Relaxed structures: Hf6MnAs2

One point defect at a time was put into Hf6MnAs2: Hf vacancy (14-fold site); Mn-on-Hf antisite (14-fold site). The perfect cell has 27 atoms. Its lattice was held, and the atoms relaxed.

Hf6MnAs2 (P31m), spin-polarized, relaxed in PBEsol:
{"group": "P31m", "cell": {"a": 7.373, "c": 3.5}, "sites": [["As", "2b", "1/3", "2/3", 0.4999], ["Hf", "3c", 0, 0.4087, 0.9999], ["Hf", "3c", 0, 0.752, 0.5], ["Mn", "1a", 0, 0, 0.0004]]}

A neutral Hf vacancy (14-fold site) in Hf6MnAs2 (P31m), 27-atom cell, spin-polarized, relaxed in PBEsol:
26
Lattice="3.6863 -6.3848 -3.4996 -7.3725 0 -3.4996 3.6863 6.3848 -3.4996" pbc="T T T"
Mn -0.142 0.247 -10.339
Hf -0.87 -1.593 -8.752
Hf 1.815 -0.044 -8.752
Mn -0.131 0.227 -7.15
Hf -2.277 -3.828 -6.983
Hf 1.505 -2.606 -7.019
Hf -2.952 0.06 -7.031
Hf 4.453 0.058 -6.983
Hf 1.424 2.587 -7.031
Hf -2.102 3.642 -7.023
As -0.011 -4.263 -5.254
As -3.671 -2.097 -5.268
As 3.697 -2.122 -5.254
Hf -0.878 -1.568 -5.332
Hf 1.797 -0.024 -5.332
As 3.652 2.13 -5.268
Hf -5.58 -0.04 -5.164
As -3.7 2.081 -5.23
As 0.048 4.245 -5.23
Hf 2.825 4.813 -5.164
Hf -0.896 1.551 -5.135
Hf 1.556 -2.694 -3.465
Mn 0.044 -0.076 -3.498
Hf -3.006 -0.033 -3.482
Hf 1.531 2.587 -3.482
Hf -0.902 1.563 -1.864

A neutral Mn-on-Hf antisite (14-fold site) in Hf6MnAs2 (P31m), 27-atom cell, spin-polarized, relaxed in PBEsol:
27
Lattice="3.6863 -6.3848 -3.4996 -7.3725 0 -3.4996 3.6863 6.3848 -3.4996" pbc="T T T"
Mn -0.128 0.222 -10.367
Hf -0.89 -1.577 -8.747
Hf 1.81 -0.018 -8.747
Mn -0.892 1.545 -8.698
Mn -0.105 0.181 -7.1
Hf -2.25 -3.811 -6.993
Hf 1.496 -2.591 -7.025
Hf -2.978 0.031 -7.013
Hf 4.425 0.043 -6.993
Hf 1.462 2.594 -7.013
Hf -2.146 3.717 -6.997
As -0.013 -4.271 -5.257
As -3.702 -2.175 -5.255
As 3.705 -2.125 -5.257
Hf -0.911 -1.592 -5.29
Hf 1.835 -0.007 -5.29
As 3.734 2.119 -5.255
Hf -5.56 -0.04 -5.218
Hf -0.915 1.585 -5.165
As -3.706 2.104 -5.235
As 0.031 4.261 -5.235
Hf 2.815 4.795 -5.218
Hf 1.546 -2.678 -3.479
Mn 0.035 -0.06 -3.524
Hf -3.017 -0.036 -3.5
Hf 1.54 2.594 -3.5
Hf -0.909 1.574 -1.863
